Relaxed structures: LaAgO2

One point defect at a time was put into LaAgO2: O vacancy; Ag vacancy; La-on-Ag antisite. The perfect cell has 32 atoms. Its lattice was held, and the atoms relaxed.

A neutral O vacancy in LaAgO2 (P63/mmc), 32-atom cell, relaxed in PBE:
{"group": "P3m1", "cell": {"a": 7.682, "c": 12.358}, "sites": [["Ag", "1a", 0, 0, 0.218], ["Ag", "1c", "2/3", "1/3", 0.7492], ["Ag", "3d", 0.0103, 0.5052, 0.2494], ["Ag", "3d", 0.1592, 0.3184, 0.7537], ["La", "1b", "1/3", "2/3", 0.506], ["La", "1b", "1/3", "2/3", 0.999], ["La", "3d", 0.329, 0.1645, 0.496], ["La", "3d", 0.3412, 0.1706, 0.0024], ["O", "1a", 0, 0, 0.4176], ["O", "1c", "2/3", "1/3", 0.5836], ["O", "1c", "2/3", "1/3", 0.9183], ["O", "3d", 0.0016, 0.5008, 0.0811], ["O", "3d", 0.0056, 0.5028, 0.416], ["O", "3d", 0.1603, 0.3205, 0.9218], ["O", "3d", 0.1656, 0.3312, 0.5879]]}

A neutral Ag vacancy in LaAgO2 (P63/mmc), 32-atom cell, spin-polarized, relaxed in PBE:
{"group": "P-6m2", "cell": {"a": 7.682, "c": 12.358}, "sites": [["Ag", "1f", "2/3", "1/3", 0.5], ["Ag", "3j", 0.5009, 0.0017, 0], ["Ag", "3k", 0.1718, 0.3437, 0.5], ["La", "2h", "1/3", "2/3", 0.2473], ["La", "6n", 0.3276, 0.1638, 0.2492], ["O", "2g", 0, 0, 0.1819], ["O", "2i", "2/3", "1/3", 0.3362], ["O", "6n", 0.1705, 0.341, 0.335], ["O", "6n", 0.5006, 0.0012, 0.165]]}

A neutral La-on-Ag antisite in LaAgO2 (P63/mmc), 32-atom cell, relaxed in PBE:
{"group": "P-6m2", "cell": {"a": 7.682, "c": 12.358}, "sites": [["Ag", "1f", "2/3", "1/3", 0.5], ["Ag", "3j", 0.5175, 0.0349, 0], ["Ag", "3k", 0.176, 0.3521, 0.5], ["La", "1a", 0, 0, 0], ["La", "2h", "1/3", "2/3", 0.2394], ["La", "6n", 0.3374, 0.1687, 0.2601], ["O", "2g", 0, 0, 0.1761], ["O", "2i", "2/3", "1/3", 0.3377], ["O", "6n", 0.1713, 0.3427, 0.3347], ["O", "6n", 0.5047, 0.0094, 0.17]]}
